Relaxed structures: SiC

Shear strain was applied to SiC between [0001] and [11-20]. The strain is the decrease of the right angle between them, in hundredths of a radian. Only the atoms relaxed in the strained cells.

SiC (P3m1), +2.25% shear strain between [0001] and [11-20], relaxed in HSE06:
72
Lattice="0.0173 1.5368 -2.6618 0.0173 1.5368 2.6618 90.4672 1.0179 0" pbc="T T T"
Si 5.042 1.591 -0.887
C 6.927 1.617 -0.886
Si 10.07 1.648 -0.885
C 11.955 1.675 -0.887
Si 20.12 1.761 -0.887
C 22.005 1.786 -0.886
Si 25.148 1.817 -0.885
C 27.033 1.844 -0.887
Si 35.198 1.931 -0.887
C 37.083 1.956 -0.886
Si 40.226 1.987 -0.885
C 42.111 2.014 -0.886
Si 47.762 2.07 -0.889
C 49.652 2.098 -0.89
Si 55.301 2.155 -0.886
C 57.191 2.184 -0.886
Si 62.84 2.24 -0.889
C 64.73 2.268 -0.889
Si 70.379 2.325 -0.886
C 72.269 2.353 -0.886
Si 77.918 2.409 -0.889
C 79.808 2.438 -0.89
Si 85.457 2.494 -0.886
C 87.347 2.522 -0.886
C 1.89 0.026 -0.001
C 9.43 0.11 0.002
C 16.969 0.195 -0.002
C 24.507 0.28 0.002
C 32.046 0.365 -0.002
C 39.585 0.45 0.003
C 47.115 0.531 -0.002
C 52.143 0.589 -0.001
C 62.193 0.701 -0.001
C 67.221 0.759 -0.001
C 77.271 0.871 -0.001
C 82.299 0.929 -0.001
Si 0.035 3.071 -0.001
Si 7.574 3.155 0.002
Si 15.113 3.24 -0.001
Si 22.652 3.325 0.002
Si 30.191 3.41 -0.001
Si 37.73 3.495 0.002
Si 45.265 3.579 -0.001
Si 50.293 3.636 -0.002
Si 60.343 3.749 0
Si 65.371 3.806 -0.002
Si 75.42 3.919 0
Si 80.449 3.975 -0.002
Si 2.531 1.563 0.886
C 4.416 1.59 0.887
Si 12.581 1.676 0.888
C 14.466 1.701 0.886
Si 17.609 1.732 0.886
C 19.494 1.759 0.887
Si 27.659 1.846 0.888
C 29.544 1.871 0.886
Si 32.687 1.902 0.886
C 34.572 1.929 0.887
Si 42.737 2.016 0.888
C 44.622 2.041 0.887
Si 52.786 2.128 0.887
C 54.671 2.153 0.888
Si 57.815 2.184 0.889
C 59.7 2.211 0.887
Si 67.864 2.297 0.887
C 69.749 2.323 0.888
Si 72.892 2.354 0.889
C 74.777 2.381 0.887
Si 82.942 2.467 0.887
C 84.827 2.492 0.888
Si 87.97 2.523 0.888
C 89.855 2.55 0.887

SiC (P3m1), +2.25% shear strain between [0001] and [11-20], relaxed in PBEsol:
72
Lattice="0.0173 1.5395 -2.6664 0.0173 1.5395 2.6664 90.6372 1.0197 0" pbc="T T T"
Si 5.052 1.594 -0.888
C 6.94 1.62 -0.887
Si 10.09 1.65 -0.887
C 11.978 1.678 -0.888
Si 20.158 1.763 -0.889
C 22.046 1.789 -0.888
Si 25.196 1.82 -0.887
C 27.084 1.848 -0.888
Si 35.264 1.934 -0.889
C 37.152 1.96 -0.887
Si 40.302 1.991 -0.887
C 42.19 2.018 -0.888
Si 47.852 2.073 -0.891
C 49.746 2.102 -0.891
Si 55.405 2.158 -0.888
C 57.299 2.188 -0.887
Si 62.958 2.243 -0.89
C 64.852 2.273 -0.891
Si 70.511 2.328 -0.887
C 72.405 2.358 -0.887
Si 78.064 2.413 -0.89
C 79.958 2.442 -0.891
Si 85.618 2.498 -0.888
C 87.511 2.527 -0.887
C 1.894 0.026 -0.001
C 9.447 0.111 0.002
C 17 0.195 -0.002
C 24.553 0.28 0.002
C 32.106 0.366 -0.002
C 39.66 0.451 0.003
C 47.203 0.532 -0.002
C 52.241 0.591 -0.001
C 62.309 0.703 -0.001
C 67.347 0.761 0
C 77.416 0.872 -0.001
C 82.454 0.931 -0.001
Si 0.035 3.076 -0.001
Si 7.588 3.16 0.002
Si 15.142 3.245 -0.001
Si 22.695 3.33 0.001
Si 30.248 3.415 -0.001
Si 37.801 3.5 0.002
Si 45.35 3.585 -0.001
Si 50.388 3.642 -0.002
Si 60.456 3.756 0
Si 65.494 3.813 -0.002
Si 75.562 3.926 0
Si 80.6 3.982 -0.002
Si 2.536 1.566 0.888
C 4.425 1.593 0.889
Si 12.605 1.679 0.889
C 14.493 1.704 0.888
Si 17.643 1.735 0.887
C 19.531 1.763 0.888
Si 27.711 1.848 0.889
C 29.599 1.874 0.888
Si 32.749 1.905 0.887
C 34.637 1.933 0.889
Si 42.817 2.019 0.89
C 44.706 2.045 0.888
Si 52.886 2.131 0.888
C 54.774 2.157 0.89
Si 57.923 2.188 0.89
C 59.812 2.216 0.889
Si 67.992 2.302 0.889
C 69.88 2.327 0.89
Si 73.03 2.358 0.89
C 74.918 2.385 0.889
Si 83.098 2.471 0.888
C 84.986 2.496 0.889
Si 88.136 2.527 0.89
C 90.023 2.555 0.888

SiC (P3m1), +2.25% shear strain between [0001] and [11-20], relaxed in r2SCAN:
72
Lattice="0.0173 1.5393 -2.6661 0.0173 1.5393 2.6661 90.6388 1.0195 0" pbc="T T T"
Si 5.052 1.594 -0.888
C 6.94 1.619 -0.887
Si 10.09 1.651 -0.887
C 11.978 1.677 -0.888
Si 20.158 1.764 -0.889
C 22.046 1.789 -0.888
Si 25.196 1.82 -0.887
C 27.084 1.847 -0.888
Si 35.265 1.934 -0.888
C 37.153 1.959 -0.887
Si 40.303 1.991 -0.887
C 42.191 2.018 -0.888
Si 47.853 2.073 -0.891
C 49.746 2.102 -0.891
Si 55.406 2.158 -0.888
C 57.3 2.187 -0.887
Si 62.959 2.244 -0.89
C 64.853 2.272 -0.891
Si 70.513 2.329 -0.887
C 72.406 2.357 -0.887
Si 78.066 2.413 -0.89
C 79.959 2.442 -0.891
Si 85.619 2.498 -0.888
C 87.512 2.526 -0.887
C 1.894 0.026 -0.001
C 9.447 0.11 0.002
C 17.001 0.195 -0.002
C 24.554 0.28 0.002
C 32.107 0.365 -0.002
C 39.66 0.45 0.003
C 47.204 0.532 -0.002
C 52.242 0.59 -0.001
C 62.31 0.702 -0.001
C 67.349 0.76 0
C 77.417 0.872 -0.001
C 82.455 0.93 -0.001
Si 0.035 3.076 -0.001
Si 7.589 3.16 0.002
Si 15.142 3.245 -0.001
Si 22.695 3.33 0.002
Si 30.248 3.415 -0.001
Si 37.801 3.5 0.002
Si 45.351 3.585 -0.001
Si 50.389 3.642 -0.002
Si 60.457 3.756 0
Si 65.495 3.812 -0.002
Si 75.564 3.925 0
Si 80.602 3.982 -0.002
Si 2.537 1.566 0.888
C 4.425 1.593 0.889
Si 12.605 1.679 0.889
C 14.493 1.704 0.888
Si 17.643 1.735 0.887
C 19.531 1.762 0.888
Si 27.711 1.849 0.889
C 29.599 1.874 0.888
Si 32.75 1.905 0.887
C 34.638 1.932 0.889
Si 42.818 2.019 0.889
C 44.707 2.044 0.888
Si 52.887 2.131 0.888
C 54.774 2.156 0.889
Si 57.925 2.188 0.89
C 59.813 2.215 0.889
Si 67.993 2.301 0.889
C 69.881 2.326 0.89
Si 73.031 2.358 0.89
C 74.919 2.385 0.889
Si 83.099 2.471 0.888
C 84.987 2.496 0.889
Si 88.137 2.527 0.89
C 90.025 2.554 0.888

SiC (P3m1), +4.5% shear strain between [0001] and [11-20], relaxed in HSE06:
72
Lattice="0.0346 1.5368 -2.6618 0.0346 1.5368 2.6618 90.4672 2.0358 0" pbc="T T T"
Si 5.059 1.646 -0.885
C 6.944 1.697 -0.881
Si 10.087 1.759 -0.879
C 11.972 1.813 -0.885
Si 20.137 1.985 -0.887
C 22.022 2.036 -0.882
Si 25.165 2.098 -0.88
C 27.05 2.152 -0.885
Si 35.215 2.325 -0.886
C 37.1 2.376 -0.881
Si 40.243 2.438 -0.878
C 42.128 2.492 -0.883
Si 47.78 2.603 -0.895
C 49.67 2.66 -0.897
Si 55.319 2.773 -0.883
C 57.208 2.83 -0.881
Si 62.858 2.943 -0.894
C 64.747 3 -0.896
Si 70.397 3.112 -0.882
C 72.286 3.169 -0.88
Si 77.936 3.282 -0.894
C 79.825 3.339 -0.897
Si 85.475 3.451 -0.884
C 87.364 3.508 -0.882
C 1.89 0.051 -0.006
C 9.429 0.22 0.009
C 16.968 0.39 -0.007
C 24.507 0.56 0.009
C 32.046 0.729 -0.007
C 39.585 0.9 0.01
C 52.143 1.179 -0.003
C 62.193 1.402 -0.005
C 67.221 1.519 -0.002
C 82.299 1.857 -0.003
Si 0.07 3.068 -0.003
Si 7.609 3.237 0.007
Si 15.148 3.406 -0.005
Si 22.687 3.576 0.007
Si 30.226 3.746 -0.005
Si 37.765 3.916 0.008
Si 45.3 4.085 -0.002
Si 50.328 4.198 -0.009
Si 60.377 4.425 -0.001
Si 65.405 4.538 -0.007
Si 75.455 4.764 -0.001
Si 80.483 4.877 -0.008
Si 2.548 1.59 0.883
C 4.433 1.644 0.888
Si 12.598 1.815 0.889
C 14.483 1.866 0.884
Si 17.626 1.928 0.882
C 19.511 1.982 0.887
Si 27.676 2.155 0.888
C 29.561 2.206 0.884
Si 32.704 2.268 0.882
C 34.589 2.322 0.887
Si 42.754 2.495 0.89
C 44.64 2.545 0.886
Si 52.804 2.718 0.885
C 54.689 2.769 0.89
Si 57.832 2.831 0.893
C 59.717 2.886 0.888
Si 67.882 3.058 0.886
C 69.766 3.109 0.891
Si 72.91 3.171 0.893
C 74.795 3.225 0.888
Si 82.96 3.397 0.885
C 84.844 3.447 0.889
Si 87.987 3.509 0.891
C 89.872 3.564 0.886
C 47.15 2.599 2.655
C 77.305 3.278 2.656

SiC (P3m1), +4.5% shear strain between [0001] and [11-20], relaxed in PBEsol:
72
Lattice="0.0346 1.5395 -2.6664 0.0346 1.5395 2.6664 90.6372 2.0393 0" pbc="T T T"
Si 5.069 1.649 -0.887
C 6.957 1.7 -0.883
Si 10.107 1.761 -0.881
C 11.995 1.816 -0.887
Si 20.175 1.987 -0.889
C 22.063 2.039 -0.884
Si 25.213 2.101 -0.882
C 27.101 2.156 -0.887
Si 35.281 2.328 -0.888
C 37.169 2.38 -0.883
Si 40.319 2.442 -0.88
C 42.207 2.497 -0.885
Si 47.87 2.606 -0.897
C 49.763 2.665 -0.899
Si 55.423 2.777 -0.884
C 57.316 2.836 -0.881
Si 62.976 2.948 -0.895
C 64.869 3.006 -0.897
Si 70.529 3.118 -0.883
C 72.422 3.176 -0.881
Si 78.082 3.287 -0.895
C 79.975 3.345 -0.898
Si 85.635 3.456 -0.885
C 87.528 3.514 -0.883
C 1.894 0.052 -0.006
C 9.447 0.221 0.009
C 17 0.391 -0.008
C 24.553 0.561 0.008
C 32.106 0.731 -0.007
C 39.659 0.902 0.01
C 52.241 1.181 -0.003
C 62.31 1.405 -0.005
C 67.347 1.522 -0.001
C 77.416 1.745 -0.005
C 82.454 1.861 -0.003
Si 0.07 3.073 -0.003
Si 7.623 3.242 0.007
Si 15.176 3.411 -0.006
Si 22.729 3.581 0.006
Si 30.282 3.751 -0.005
Si 37.835 3.922 0.008
Si 45.385 4.091 -0.002
Si 50.423 4.205 -0.009
Si 60.491 4.433 0
Si 65.529 4.546 -0.007
Si 75.597 4.773 0
Si 80.635 4.885 -0.008
Si 2.554 1.592 0.884
C 4.442 1.647 0.889
Si 12.622 1.818 0.89
C 14.51 1.869 0.885
Si 17.66 1.931 0.882
C 19.548 1.986 0.887
Si 27.728 2.158 0.889
C 29.616 2.209 0.885
Si 32.766 2.271 0.883
C 34.654 2.326 0.889
Si 42.835 2.499 0.892
C 44.723 2.55 0.888
Si 52.903 2.723 0.887
C 54.791 2.774 0.892
Si 57.941 2.836 0.895
C 59.829 2.892 0.89
Si 68.009 3.064 0.889
C 69.897 3.115 0.893
Si 73.047 3.177 0.895
C 74.935 3.231 0.89
Si 83.115 3.403 0.887
C 85.003 3.453 0.891
Si 88.153 3.515 0.893
C 90.041 3.57 0.887
C 47.238 2.603 2.66

SiC (P3m1), +4.5% shear strain between [0001] and [11-20], relaxed in r2SCAN:
72
Lattice="0.0346 1.5393 -2.6661 0.0346 1.5393 2.6661 90.6388 2.0391 0" pbc="T T T"
Si 5.069 1.649 -0.887
C 6.957 1.699 -0.883
Si 10.107 1.762 -0.881
C 11.995 1.815 -0.886
Si 20.176 1.988 -0.888
C 22.063 2.038 -0.884
Si 25.214 2.101 -0.881
C 27.102 2.155 -0.886
Si 35.282 2.329 -0.887
C 37.17 2.379 -0.883
Si 40.32 2.442 -0.88
C 42.208 2.496 -0.885
Si 47.87 2.607 -0.897
C 49.764 2.664 -0.899
Si 55.424 2.777 -0.884
C 57.317 2.834 -0.882
Si 62.977 2.948 -0.895
C 64.87 3.004 -0.897
Si 70.53 3.118 -0.884
C 72.423 3.174 -0.881
Si 78.083 3.287 -0.896
C 79.976 3.344 -0.898
Si 85.636 3.457 -0.885
C 87.53 3.513 -0.883
C 1.894 0.051 -0.006
C 9.447 0.22 0.009
C 17 0.39 -0.007
C 24.554 0.56 0.009
C 32.107 0.73 -0.007
C 39.66 0.901 0.01
C 52.242 1.18 -0.003
C 67.349 1.521 -0.002
C 82.455 1.86 -0.003
Si 0.07 3.073 -0.003
Si 7.623 3.242 0.007
Si 15.177 3.412 -0.005
Si 22.73 3.582 0.006
Si 30.283 3.752 -0.005
Si 37.836 3.923 0.008
Si 45.385 4.092 -0.002
Si 50.424 4.205 -0.008
Si 60.492 4.433 -0.001
Si 65.53 4.546 -0.007
Si 75.598 4.772 -0.001
Si 80.636 4.885 -0.008
Si 2.554 1.593 0.884
C 4.442 1.646 0.889
Si 12.622 1.819 0.89
C 14.51 1.869 0.885
Si 17.66 1.931 0.883
C 19.548 1.985 0.888
Si 27.729 2.158 0.89
C 29.617 2.208 0.885
Si 32.767 2.272 0.883
C 34.655 2.325 0.889
Si 42.836 2.499 0.891
C 44.724 2.549 0.888
Si 52.904 2.723 0.887
C 54.792 2.773 0.892
Si 57.942 2.836 0.894
C 59.83 2.89 0.889
Si 68.011 3.063 0.888
C 69.898 3.113 0.892
Si 73.049 3.176 0.894
C 74.936 3.23 0.889
Si 83.117 3.403 0.887
C 85.005 3.452 0.891
Si 88.155 3.515 0.893
C 90.042 3.569 0.887
C 47.239 2.603 2.659
C 62.345 2.944 2.661
C 77.451 3.283 2.661

SiC (P3m1), +6.75% shear strain between [0001] and [11-20], relaxed in HSE06:
72
Lattice="0.0519 1.5368 -2.6618 0.0519 1.5368 2.6618 90.4672 3.0537 0" pbc="T T T"
Si 7.592 1.782 -2.644
C 9.481 1.868 -2.639
Si 22.67 2.291 -2.645
C 24.559 2.376 -2.64
Si 37.748 2.801 -2.643
C 39.636 2.886 -2.638
Si 5.077 1.701 -0.882
C 6.961 1.777 -0.872
Si 10.105 1.87 -0.868
C 11.989 1.951 -0.88
Si 20.155 2.209 -0.884
C 22.039 2.286 -0.873
Si 25.183 2.378 -0.868
C 27.067 2.46 -0.88
Si 35.233 2.719 -0.883
C 37.117 2.795 -0.872
Si 40.26 2.888 -0.867
C 42.145 2.97 -0.878
Si 47.798 3.135 -0.906
C 49.687 3.221 -0.911
Si 55.337 3.391 -0.879
C 57.225 3.476 -0.874
Si 62.875 3.645 -0.905
C 64.764 3.731 -0.909
Si 70.414 3.9 -0.878
C 72.303 3.985 -0.874
Si 77.953 4.154 -0.905
C 79.842 4.239 -0.91
Si 85.492 4.408 -0.88
C 87.381 4.493 -0.876
C 1.89 0.077 -0.012
C 16.968 0.585 -0.014
C 32.046 1.094 -0.013
C 52.143 1.768 -0.008
C 67.221 2.278 -0.007
C 82.299 2.786 -0.008
Si 0.105 3.066 -0.007
Si 15.183 3.573 -0.009
Si 30.26 4.082 -0.009
Si 45.335 4.591 -0.006
Si 60.412 5.101 -0.004
Si 75.49 5.61 -0.004
Si 2.566 1.616 0.878
C 4.45 1.697 0.89
Si 12.616 1.955 0.892
C 14.5 2.031 0.882
Si 17.644 2.124 0.877
C 19.528 2.205 0.888
Si 27.694 2.464 0.892
C 29.578 2.54 0.882
Si 32.722 2.633 0.877
C 34.606 2.715 0.889
Si 42.772 2.974 0.894
C 44.657 3.05 0.884
Si 52.822 3.309 0.882
C 54.706 3.385 0.892
Si 57.85 3.478 0.898
C 59.734 3.56 0.886
Si 67.899 3.818 0.883
C 69.784 3.895 0.893
Si 72.927 3.987 0.898
C 74.812 4.069 0.886
Si 82.977 4.327 0.882
C 84.861 4.403 0.891
Si 88.005 4.495 0.896
C 89.889 4.577 0.883
C 47.167 3.13 2.646
Si 50.311 3.223 2.642
C 62.245 3.64 2.648
Si 65.388 3.733 2.643
C 77.323 4.149 2.647
Si 80.466 4.241 2.642

SiC (P3m1), +6.75% shear strain between [0001] and [11-20], relaxed in PBEsol:
72
Lattice="0.052 1.5395 -2.6664 0.052 1.5395 2.6664 90.6372 3.059 0" pbc="T T T"
Si 7.606 1.784 -2.649
Si 37.819 2.805 -2.648
Si 5.086 1.704 -0.884
C 6.974 1.78 -0.874
Si 10.124 1.872 -0.869
C 12.012 1.955 -0.882
Si 20.193 2.212 -0.886
C 22.08 2.289 -0.875
Si 25.23 2.382 -0.87
C 27.118 2.464 -0.882
Si 35.299 2.723 -0.885
C 37.186 2.8 -0.874
Si 40.337 2.893 -0.868
C 42.224 2.976 -0.88
Si 47.887 3.14 -0.908
C 49.78 3.227 -0.913
Si 55.44 3.396 -0.88
C 57.333 3.483 -0.874
Si 62.994 3.651 -0.905
C 64.886 3.739 -0.911
Si 70.547 3.906 -0.879
C 72.439 3.994 -0.874
Si 78.1 4.161 -0.906
C 79.992 4.248 -0.912
Si 85.653 4.414 -0.881
C 87.545 4.502 -0.876
C 1.893 0.078 -0.013
C 9.446 0.332 0.023
C 17 0.586 -0.015
C 24.553 0.841 0.022
C 32.106 1.097 -0.014
C 39.659 1.353 0.024
C 52.241 1.772 -0.008
C 67.347 2.283 -0.006
C 82.453 2.792 -0.008
Si 0.105 3.07 -0.007
Si 15.211 3.578 -0.01
Si 22.764 3.833 0.016
Si 30.317 4.088 -0.01
Si 45.42 4.598 -0.006
Si 60.526 5.11 -0.003
Si 75.632 5.619 -0.003
Si 2.571 1.618 0.879
C 4.459 1.701 0.891
Si 12.64 1.958 0.893
C 14.527 2.034 0.882
Si 17.677 2.127 0.877
C 19.565 2.209 0.889
Si 27.746 2.467 0.893
C 29.633 2.544 0.882
Si 32.784 2.637 0.878
C 34.671 2.72 0.89
Si 42.852 2.979 0.895
C 44.74 3.055 0.886
Si 52.921 3.314 0.884
C 54.808 3.392 0.895
Si 57.959 3.484 0.9
C 59.846 3.567 0.888
Si 68.027 3.825 0.885
C 69.915 3.902 0.896
Si 73.065 3.994 0.901
C 74.952 4.077 0.888
Si 83.133 4.334 0.883
C 85.021 4.41 0.893
Si 88.171 4.502 0.898
C 90.058 4.586 0.885
Si 50.405 3.228 2.646
Si 65.512 3.74 2.648
Si 80.618 4.249 2.647
C 47.255 3.135 2.65
C 62.361 3.647 2.653
C 77.468 4.157 2.652

SiC (P3m1), +6.75% shear strain between [0001] and [11-20], relaxed in r2SCAN:
72
Lattice="0.052 1.5393 -2.6661 0.052 1.5393 2.6661 90.6388 3.0586 0" pbc="T T T"
Si 7.606 1.786 -2.648
C 9.499 1.87 -2.643
Si 22.713 2.295 -2.649
C 24.605 2.38 -2.644
Si 37.819 2.806 -2.648
C 39.712 2.891 -2.642
Si 5.087 1.704 -0.884
C 6.974 1.779 -0.874
Si 10.125 1.873 -0.869
C 12.012 1.954 -0.881
Si 20.193 2.213 -0.885
C 22.08 2.288 -0.875
Si 25.231 2.383 -0.87
C 27.119 2.463 -0.881
Si 35.3 2.724 -0.884
C 37.187 2.799 -0.874
Si 40.338 2.894 -0.868
C 42.225 2.974 -0.879
Si 47.888 3.141 -0.908
C 49.781 3.226 -0.912
Si 55.441 3.396 -0.88
C 57.334 3.481 -0.875
Si 62.995 3.652 -0.906
C 64.887 3.736 -0.911
Si 70.548 3.907 -0.88
C 72.44 3.991 -0.875
Si 78.101 4.161 -0.906
C 79.993 4.246 -0.912
Si 85.654 4.415 -0.881
C 87.547 4.5 -0.877
C 1.893 0.077 -0.012
C 17 0.585 -0.014
C 32.106 1.096 -0.014
C 52.242 1.77 -0.008
C 67.348 2.281 -0.007
C 82.455 2.79 -0.009
Si 0.105 3.071 -0.007
Si 15.211 3.579 -0.009
Si 30.318 4.089 -0.009
Si 45.42 4.598 -0.006
Si 60.527 5.109 -0.004
Si 75.633 5.619 -0.004
Si 2.571 1.619 0.88
C 4.459 1.699 0.891
Si 12.64 1.959 0.893
C 14.527 2.034 0.883
Si 17.678 2.128 0.878
C 19.565 2.208 0.889
Si 27.746 2.468 0.893
C 29.634 2.544 0.883
Si 32.784 2.638 0.879
C 34.672 2.719 0.89
Si 42.853 2.979 0.895
C 44.741 3.054 0.886
Si 52.922 3.315 0.883
C 54.809 3.39 0.894
Si 57.96 3.484 0.899
C 59.847 3.565 0.888
Si 68.028 3.825 0.884
C 69.915 3.9 0.894
Si 73.066 3.994 0.899
C 74.954 4.075 0.888
Si 83.135 4.334 0.883
C 85.022 4.409 0.893
Si 88.172 4.503 0.897
C 90.059 4.584 0.885
Si 50.407 3.229 2.646
Si 65.513 3.74 2.647
Si 80.619 4.249 2.646
C 47.256 3.134 2.651
C 62.362 3.645 2.652
C 77.469 4.155 2.652
